Relaxed structures: Bi3SbS6

In a sheet of Bi3SbS6, one Bi atom in 6 (site 2 of 3) was replaced by Sn or Pb. All runs used one cell of 20 atoms, in which the atoms and the in-plane lattice relaxed.

Sn substituting for Bi (site 2 of 3) in a sheet of Bi3SbS6, 1 in 6, spin-polarized, relaxed in PBEsol (VASP):
20
Lattice="0 -7.8945 0 6.8333 3.9472 0 0 0 19.6679" pbc="T T F"
S 1.034 -5.921 6.536
S 4.67 -3.937 6.599
S 1.028 -1.974 6.57
S 4.67 -0.01 6.599
Bi 2.268 -3.946 8.003
Sb 5.723 -1.974 7.967
Bi 2.268 -0.002 8.003
Sb 5.722 1.974 8.019
S 3.364 -5.921 9.825
S 0.033 -3.958 9.813
S 3.39 -1.974 9.793
S 0.033 0.011 9.813
Sn 1.139 -5.921 11.592
Bi 1.134 -1.974 11.627
Bi 4.551 -3.956 11.674
Bi 4.551 0.009 11.674
S 2.239 -4.035 13.047
S 2.239 0.088 13.047
S 5.771 -1.974 13.058
S 5.675 1.974 13.131

Pb substituting for Bi (site 2 of 3) in a sheet of Bi3SbS6, 1 in 6, relaxed in PBEsol (VASP):
20
Lattice="0 -7.9352 0 6.8524 3.9676 0 0 0 19.6679" pbc="T T F"
S 1.033 -5.951 6.539
S 4.708 -3.978 6.609
S 1.002 -1.984 6.572
S 4.708 0.01 6.609
Bi 2.275 -3.96 7.985
Sb 5.745 -1.984 7.963
Bi 2.275 -0.008 7.985
Sb 5.736 1.984 8.055
S 6.834 0.074 9.707
S 3.485 1.984 9.719
S 6.834 3.894 9.707
S 3.386 -1.984 9.795
Pb 1.152 -5.951 11.604
Bi 4.553 -3.952 11.706
Bi 1.153 -1.984 11.654
Bi 4.553 -0.015 11.706
S 2.294 -3.937 13.109
S 5.682 -1.984 13.121
S 2.294 -0.031 13.109
S 5.674 1.984 13.137
